Relaxed structures: InGaAsSb

Biaxial strain was applied to InGaAsSb in the (0001) plane. Positive strain is tensile. Indices refer to the conventional cell of the ordered crystal (R3m). The atoms and the rest of the lattice relaxed, so that the only stress is the imposed one.

InGaAsSb (R3m), +0.5% biaxial strain in the (0001) plane, relaxed in PBE (VASP):
{"group": "R3m", "cell": {"a": 4.409, "c": 21.422}, "sites": [["As", "3a", 0, 0, 0.8792], ["Ga", "3a", 0, 0, 0.9956], ["In", "3a", 0, 0, 0.5046], ["Sb", "3a", 0, 0, 0.3706]]}

InGaAsSb (R3m), +1% biaxial strain in the (0001) plane, relaxed in PBE (VASP):
{"group": "R3m", "cell": {"a": 4.431, "c": 21.372}, "sites": [["As", "3a", 0, 0, 0.1209], ["Ga", "3a", 0, 0, 0.0042], ["In", "3a", 0, 0, 0.4952], ["Sb", "3a", 0, 0, 0.6296]]}

InGaAsSb (R3m), +1.5% biaxial strain in the (0001) plane, relaxed in PBE (VASP):
{"group": "R3m", "cell": {"a": 4.452, "c": 21.323}, "sites": [["As", "3a", 0, 0, 0.8789], ["Ga", "3a", 0, 0, 0.9959], ["In", "3a", 0, 0, 0.505], ["Sb", "3a", 0, 0, 0.3702]]}

InGaAsSb (R3m), +1.5% biaxial strain in the (0001) plane, other dimensions held, relaxed in PBE (VASP):
{"group": "R3m", "cell": {"a": 4.452, "c": 21.473}, "sites": [["As", "3a", 0, 0, 0.8791], ["Ga", "3a", 0, 0, 0.9957], ["In", "3a", 0, 0, 0.5048], ["Sb", "3a", 0, 0, 0.3704]]}
